Relaxed structures: Ga5AlN6

In Ga5AlN6, every Al atom was replaced by B or In. Each began in the structure of Ga5AlN6, and the atoms and the lattice relaxed within its symmetry.

Ga5AlN6 (P3m1), relaxed in r2SCAN+SOC:
{"group": "P3m1", "cell": {"a": 3.166, "c": 15.514}, "sites": [["Al", "1b", "1/3", "2/3", 0.1666], ["Ga", "1a", 0, 0, 0.0024], ["Ga", "1a", 0, 0, 0.4988], ["Ga", "1b", "1/3", "2/3", 0.6666], ["Ga", "1c", "2/3", "1/3", 0.3312], ["Ga", "1c", "2/3", "1/3", 0.8343], ["N", "1a", 0, 0, 0.1288], ["N", "1a", 0, 0, 0.6244], ["N", "1b", "1/3", "2/3", 0.2882], ["N", "1b", "1/3", "2/3", 0.7921], ["N", "1c", "2/3", "1/3", 0.4566], ["N", "1c", "2/3", "1/3", 0.9599]]}

Ga5BN6 (P3m1), unstable to distortion according to a learned potential, relaxed in PBEsol:
{"group": "P3m1", "cell": {"a": 3.094, "c": 15.167}, "sites": [["B", "1b", "1/3", "2/3", 0.1746], ["Ga", "1a", 0, 0, 0.0135], ["Ga", "1a", 0, 0, 0.4931], ["Ga", "1b", "1/3", "2/3", 0.6666], ["Ga", "1c", "2/3", "1/3", 0.3196], ["Ga", "1c", "2/3", "1/3", 0.8401], ["N", "1a", 0, 0, 0.1416], ["N", "1a", 0, 0, 0.62], ["N", "1b", "1/3", "2/3", 0.2738], ["N", "1b", "1/3", "2/3", 0.7935], ["N", "1c", "2/3", "1/3", 0.4465], ["N", "1c", "2/3", "1/3", 0.967]]}

Ga5BN6 (P3m1), unstable to distortion according to a learned potential, relaxed in r2SCAN+SOC:
{"group": "P3m1", "cell": {"a": 3.098, "c": 15.161}, "sites": [["B", "1b", "1/3", "2/3", 0.1751], ["Ga", "1a", 0, 0, 0.0132], ["Ga", "1a", 0, 0, 0.4931], ["Ga", "1b", "1/3", "2/3", 0.6665], ["Ga", "1c", "2/3", "1/3", 0.3197], ["Ga", "1c", "2/3", "1/3", 0.8399], ["N", "1a", 0, 0, 0.1413], ["N", "1a", 0, 0, 0.6201], ["N", "1b", "1/3", "2/3", 0.2741], ["N", "1b", "1/3", "2/3", 0.7935], ["N", "1c", "2/3", "1/3", 0.4466], ["N", "1c", "2/3", "1/3", 0.9669]]}
